Relaxed structures: MgMoF6

In MgMoF6, one Mo atom in 6 was replaced by V, Fe or In. All runs used one cell of 48 atoms, in which the atoms and the lattice relaxed.

MgMoF6 (P-31c), spin-polarized, relaxed in r2SCAN:
{"group": "P-31c", "cell": {"a": 4.973, "c": 9.468}, "sites": [["F", "12i", 0.0318, 0.33, 0.1245], ["Mg", "2c", "1/3", "2/3", 0.25], ["Mo", "2b", 0, 0, 0]]}

MgMoF6 (P-31c), spin-polarized, relaxed in r2SCAN+rVV10:
{"group": "P-31c", "cell": {"a": 4.903, "c": 9.443}, "sites": [["F", "12i", 0.0234, 0.33, 0.625], ["Mg", "2d", "1/3", "2/3", 0.75], ["Mo", "2b", 0, 0, 0]]}

MgMoF6 (P-31c), spin-polarized, relaxed in HISS:
{"group": "P-31c", "cell": {"a": 5.057, "c": 9.504}, "sites": [["F", "12i", 0.0482, 0.3295, 0.1231], ["Mg", "2c", "1/3", "2/3", 0.25], ["Mo", "2b", 0, 0, 0]]}

V substituting for Mo in MgMoF6 (P-31c), 1 in 6, spin-polarized, relaxed in r2SCAN (doubtful: the run may have ended in a false, metastable or unconverged electronic or spin state):
{"group": "R-3", "cell": {"a": 8.591, "c": 28.201}, "sites": [["F", "18f", 0.0836, 0.8802, 0.9608], ["F", "18f", 0.0837, 0.2091, 0.4584], ["F", "18f", 0.0894, 0.8793, 0.2918], ["F", "18f", 0.0909, 0.2088, 0.1257], ["F", "18f", 0.0909, 0.8823, 0.6252], ["F", "18f", 0.0914, 0.2109, 0.7911], ["Mg", "18f", 0.0003, 0.6736, 0.918], ["Mo", "3b", 0, 0, 0.5], ["Mo", "6c", 0, 0, 0.1676], ["Mo", "6c", 0, 0, 0.3332], ["V", "3a", 0, 0, 0]]}

V substituting for Mo in MgMoF6 (P-31c), 1 in 6, spin-polarized, relaxed in PBEsol:
{"group": "R-3", "cell": {"a": 8.721, "c": 28.087}, "sites": [["F", "18f", 0.0776, 0.1993, 0.9609], ["F", "18f", 0.078, 0.8717, 0.4589], ["F", "18f", 0.0831, 0.2076, 0.2923], ["F", "18f", 0.0853, 0.2065, 0.6258], ["F", "18f", 0.0856, 0.8793, 0.1263], ["F", "18f", 0.0861, 0.8777, 0.7915], ["Mg", "18f", 0, 0.3265, 0.9178], ["Mo", "3b", 0, 0, 0.5], ["Mo", "6c", 0, 0, 0.1677], ["Mo", "6c", 0, 0, 0.3331], ["V", "3a", 0, 0, 0]]}

V substituting for Mo in MgMoF6 (P-31c), 1 in 6, spin-polarized, relaxed in r2SCAN+rVV10 (doubtful: the run may have ended in a false, metastable or unconverged electronic or spin state):
{"group": "R-3", "cell": {"a": 8.472, "c": 28.116}, "sites": [["F", "18f", 0.0893, 0.2062, 0.9607], ["F", "18f", 0.0895, 0.8773, 0.4582], ["F", "18f", 0.0949, 0.2129, 0.2916], ["F", "18f", 0.0965, 0.8851, 0.1254], ["F", "18f", 0.0967, 0.2114, 0.625], ["F", "18f", 0.097, 0.8834, 0.791], ["Mg", "18f", 0.0003, 0.3269, 0.9179], ["Mo", "3b", 0, 0, 0.5], ["Mo", "6c", 0, 0, 0.1675], ["Mo", "6c", 0, 0, 0.3332], ["V", "3a", 0, 0, 0]]}

V substituting for Mo in MgMoF6 (P-31c), 1 in 6, spin-polarized, relaxed in HSE06:
{"group": "R-3", "cell": {"a": 8.767, "c": 28.311}, "sites": [["F", "18f", 0.0689, 0.8725, 0.9628], ["F", "18f", 0.0766, 0.2044, 0.4589], ["F", "18f", 0.0787, 0.874, 0.2922], ["F", "18f", 0.0791, 0.2026, 0.125], ["F", "18f", 0.0804, 0.2051, 0.7919], ["F", "18f", 0.0805, 0.8765, 0.6254], ["Mg", "18f", 0.0003, 0.3305, 0.0825], ["Mo", "3b", 0, 0, 0.5], ["Mo", "6c", 0, 0, 0.167], ["Mo", "6c", 0, 0, 0.3334], ["V", "3a", 0, 0, 0]]}

Fe substituting for Mo in MgMoF6 (P-31c), 1 in 6, spin-polarized, relaxed in r2SCAN:
{"group": "R-3", "cell": {"a": 8.601, "c": 28.194}, "sites": [["F", "18f", 0.0798, 0.8722, 0.4585], ["F", "18f", 0.0894, 0.2064, 0.6256], ["F", "18f", 0.0898, 0.8799, 0.7913], ["F", "18f", 0.0904, 0.2093, 0.2917], ["F", "18f", 0.0906, 0.8817, 0.1267], ["F", "18f", 0.0913, 0.2102, 0.9595], ["Fe", "3a", 0, 0, 0], ["Mg", "18f", 0.001, 0.3236, 0.9188], ["Mo", "3b", 0, 0, 0.5], ["Mo", "6c", 0, 0, 0.1678], ["Mo", "6c", 0, 0, 0.3327]]}

Fe substituting for Mo in MgMoF6 (P-31c), 1 in 6, spin-polarized, relaxed in PBEsol:
{"group": "R-3", "cell": {"a": 8.736, "c": 28.116}, "sites": [["F", "18f", 0.0729, 0.8687, 0.459], ["F", "18f", 0.0834, 0.2039, 0.6262], ["F", "18f", 0.0838, 0.8765, 0.7917], ["F", "18f", 0.0848, 0.8784, 0.1276], ["F", "18f", 0.0848, 0.2064, 0.292], ["F", "18f", 0.0867, 0.2072, 0.9595], ["Fe", "3a", 0, 0, 0], ["Mg", "18f", 0.0009, 0.3232, 0.9189], ["Mo", "3b", 0, 0, 0.5], ["Mo", "6c", 0, 0, 0.168], ["Mo", "6c", 0, 0, 0.3326]]}

Fe substituting for Mo in MgMoF6 (P-31c), 1 in 6, spin-polarized, relaxed in r2SCAN+rVV10:
{"group": "R-3", "cell": {"a": 8.478, "c": 28.115}, "sites": [["F", "18f", 0.0856, 0.8749, 0.4583], ["F", "18f", 0.0949, 0.2088, 0.6253], ["F", "18f", 0.0956, 0.2121, 0.2915], ["F", "18f", 0.0958, 0.8829, 0.7911], ["F", "18f", 0.0968, 0.8849, 0.1264], ["F", "18f", 0.0973, 0.213, 0.9595], ["Fe", "3a", 0, 0, 0], ["Mg", "18f", 0.001, 0.3232, 0.9187], ["Mo", "3b", 0, 0, 0.5], ["Mo", "6c", 0, 0, 0.1678], ["Mo", "6c", 0, 0, 0.3327]]}

In substituting for Mo in MgMoF6 (P-31c), 1 in 6, spin-polarized, relaxed in r2SCAN:
{"group": "R-3", "cell": {"a": 8.65, "c": 28.385}, "sites": [["F", "18f", 0.0821, 0.2069, 0.4586], ["F", "18f", 0.0851, 0.2071, 0.7923], ["F", "18f", 0.0857, 0.8807, 0.6257], ["F", "18f", 0.0873, 0.2091, 0.1266], ["F", "18f", 0.0912, 0.8835, 0.2917], ["F", "18f", 0.0998, 0.8769, 0.9568], ["In", "3a", 0, 0, 0], ["Mg", "18f", 0.0013, 0.6714, 0.9179], ["Mo", "3b", 0, 0, 0.5], ["Mo", "6c", 0, 0, 0.1667], ["Mo", "6c", 0, 0, 0.3326]]}

In substituting for Mo in MgMoF6 (P-31c), 1 in 6, spin-polarized, relaxed in PBEsol:
{"group": "R-3", "cell": {"a": 8.791, "c": 28.289}, "sites": [["F", "18f", 0.0745, 0.2034, 0.4592], ["F", "18f", 0.0785, 0.2045, 0.7928], ["F", "18f", 0.0793, 0.8769, 0.6262], ["F", "18f", 0.0811, 0.2064, 0.1275], ["F", "18f", 0.0852, 0.8807, 0.292], ["F", "18f", 0.0959, 0.8758, 0.9568], ["In", "3a", 0, 0, 0], ["Mg", "18f", 0.0014, 0.6721, 0.918], ["Mo", "3b", 0, 0, 0.5], ["Mo", "6c", 0, 0, 0.1669], ["Mo", "6c", 0, 0, 0.3326]]}

In substituting for Mo in MgMoF6 (P-31c), 1 in 6, spin-polarized, relaxed in r2SCAN+rVV10:
{"group": "R-3", "cell": {"a": 8.525, "c": 28.299}, "sites": [["F", "18f", 0.0883, 0.21, 0.4584], ["F", "18f", 0.0912, 0.2102, 0.7922], ["F", "18f", 0.0913, 0.8835, 0.6255], ["F", "18f", 0.0936, 0.2124, 0.1264], ["F", "18f", 0.0961, 0.8855, 0.2915], ["F", "18f", 0.1056, 0.8801, 0.9566], ["In", "3a", 0, 0, 0], ["Mg", "18f", 0.0012, 0.6716, 0.9178], ["Mo", "3b", 0, 0, 0.5], ["Mo", "6c", 0, 0, 0.1667], ["Mo", "6c", 0, 0, 0.3325]]}
